Relaxed structures: BiSbSeTe2

One point defect at a time was put into a sheet of BiSbSeTe2: Te-on-Se antisite; Bi vacancy; Sb-on-Bi antisite. The perfect cell has 35 atoms. Its lattice was held, and the atoms relaxed.

A neutral Te-on-Se antisite in a sheet of BiSbSeTe2, 35-atom cell, relaxed in PBE (VASP):
35
Lattice="-2.142 11.1301 0 -8.5679 -7.4201 0 0 0 20.1195" pbc="T T F"
Te -8.574 -4.936 6.439
Te -2.211 -1.29 6.409
Te -6.437 -1.151 6.409
Te -4.204 2.44 6.409
Te -8.574 2.462 6.439
Te -6.413 6.183 6.439
Te -2.142 6.183 6.469
Bi -6.424 -3.645 8.18
Bi -4.284 0 8.24
Bi -0.058 -0.031 8.18
Bi -6.37 3.675 8.18
Bi -8.574 0.011 8.264
Bi -2.13 3.71 8.264
Bi -4.29 7.409 8.264
Se -8.563 -2.477 10.159
Se -4.282 -2.479 10.16
Se -6.432 1.238 10.16
Se -2.138 1.241 10.16
Te -8.568 4.947 10.157
Se -4.29 4.944 10.159
Se -2.141 8.663 10.159
Sb -6.421 -1.249 11.949
Sb -2.134 -1.226 11.949
Sb -4.297 2.475 11.949
Sb -8.621 -4.917 12.012
Sb -8.568 2.413 12.012
Sb -6.374 6.214 12.012
Sb -2.142 6.183 11.969
Te -6.421 -3.703 13.684
Te -8.557 -0.084 13.714
Te -4.284 0 13.663
Te -0.008 0.001 13.684
Te -6.423 3.702 13.684
Te -2.22 3.743 13.714
Te -4.217 7.471 13.714

A neutral Bi vacancy in a sheet of BiSbSeTe2, 35-atom cell, relaxed in PBE (VASP):
34
Lattice="-2.142 11.1301 0 -8.5679 -7.4201 0 0 0 20.1195" pbc="T T F"
Te -6.426 -1.237 6.444
Te -4.307 2.463 6.451
Te -6.423 6.209 6.451
Te -2.121 6.168 6.451
Te -8.569 -5.489 6.68
Te -1.672 -0.966 6.68
Te -9.037 2.746 6.68
Bi -6.439 -3.756 8.22
Bi -8.601 0.035 8.22
Bi -4.237 0.012 8.22
Bi -2.132 3.581 8.258
Bi -6.543 3.765 8.258
Bi -4.178 7.493 8.258
Se -4.305 -2.498 10.107
Se -8.579 -2.443 10.107
Se -6.394 1.231 10.107
Se -4.284 4.947 10.089
Se -2.232 1.287 10.205
Se -8.479 5 10.205
Se -2.14 8.553 10.205
Sb -6.426 -1.237 11.88
Sb -4.19 2.433 11.875
Sb -6.508 6.122 11.875
Sb -2.154 6.285 11.875
Sb -8.611 -4.916 11.952
Sb -2.147 -1.289 11.952
Sb -8.52 2.495 11.952
Te -6.468 -3.692 13.617
Te -8.531 0.027 13.617
Te -4.279 -0.045 13.617
Te 0 0 13.621
Te -2.128 3.644 13.663
Te -6.49 3.731 13.663
Te -4.234 7.465 13.663

A neutral Sb-on-Bi antisite in a sheet of BiSbSeTe2, 35-atom cell, relaxed in PBE (VASP):
35
Lattice="-2.142 11.1301 0 -8.5679 -7.4201 0 0 0 20.1195" pbc="T T F"
Te -8.568 -5.035 6.505
Te -6.426 -1.237 6.463
Te -2.066 -1.192 6.505
Te -8.645 2.517 6.505
Te -4.302 2.473 6.463
Te -6.418 6.199 6.463
Te -2.132 6.168 6.463
Bi -6.42 -3.715 8.266
Bi -8.575 -0.002 8.266
Bi -4.283 0.007 8.266
Sb 0 0 8.258
Bi -6.437 3.727 8.265
Bi -2.151 3.692 8.265
Bi -4.264 7.421 8.265
Se -8.572 -2.471 10.148
Se -4.284 -2.478 10.148
Se -6.422 1.239 10.148
Se -4.284 4.947 10.145
Se -2.146 1.237 10.153
Se -8.566 4.951 10.153
Se -2.14 8.653 10.153
Sb -8.576 -4.944 11.944
Sb -6.426 -1.237 11.939
Sb -2.14 -1.245 11.944
Sb -8.562 2.479 11.944
Sb -4.262 2.462 11.929
Sb -6.446 6.17 11.929
Sb -2.143 6.208 11.929
Te -6.431 -3.709 13.654
Te -8.564 0.004 13.654
Te -4.282 -0.005 13.654
Te 0 0 13.657
Te -6.427 3.709 13.652
Te -2.141 3.71 13.652
Te -4.284 7.421 13.652
